Relaxed structures: HfZrSi2O8

In HfZrSi2O8, one Si atom in 4 (site 1 of 2) was replaced by Ga or In. All runs used one cell of 24 atoms, in which the atoms and the lattice relaxed.

Ga substituting for Si (site 1 of 2) in HfZrSi2O8 (I-4), 1 in 4, spin-polarized, relaxed in PBE (VASP):
24
Lattice="-2.412 -2.4136 5.2921 2.412 2.4136 5.2921 -4.8156 4.8187 0" pbc="T T T"
Si 0 0 0.009
O -0.764 1.237 0.833
O -4.052 3.582 0.833
Si -2.403 0.037 2.645
Si -2.412 4.782 2.645
O -1.177 0.807 3.474
O -3.638 4.011 3.474
O -3.828 1.602 4.394
O -0.987 3.216 4.394
O 1.174 1.653 4.466
O -5.99 3.166 4.466
Zr 0 0 5.322
Ga -2.408 2.409 5.282
O -1.604 0.993 6.182
O -3.211 3.826 6.182
O -4.026 1.161 7.106
O 0.782 1.215 7.132
O -5.598 3.603 7.132
O -0.79 3.658 7.106
Hf -2.373 0.007 7.937
Hf -2.442 4.812 7.937
O -1.205 1.647 8.751
O -3.611 3.172 8.751
Zr -2.408 2.409 10.559

In substituting for Si (site 1 of 2) in HfZrSi2O8 (I-4), 1 in 4, spin-polarized, relaxed in PBE (VASP):
24
Lattice="-2.4474 -2.4542 5.3053 2.4474 2.4542 5.3053 -4.8843 4.8978 0" pbc="T T T"
Si 0 0 0.016
O -0.78 1.242 0.838
O -4.105 3.656 0.838
Si -2.44 0.076 2.646
Si -2.444 4.822 2.646
O -1.236 0.87 3.501
O -3.649 4.027 3.501
O -4.022 1.589 4.349
O -0.862 3.309 4.349
O 1.205 1.677 4.48
O -6.089 3.221 4.48
Zr 0 0 5.348
In -2.442 2.449 5.294
O -1.58 0.873 6.247
O -3.305 4.025 6.247
O -4.05 1.192 7.102
O -0.835 3.706 7.102
O 0.804 1.305 7.157
O -5.689 3.593 7.157
Hf -2.359 -0.021 7.965
Hf -2.526 4.919 7.965
O -1.177 1.686 8.765
O -3.707 3.212 8.765
Zr -2.442 2.449 10.572
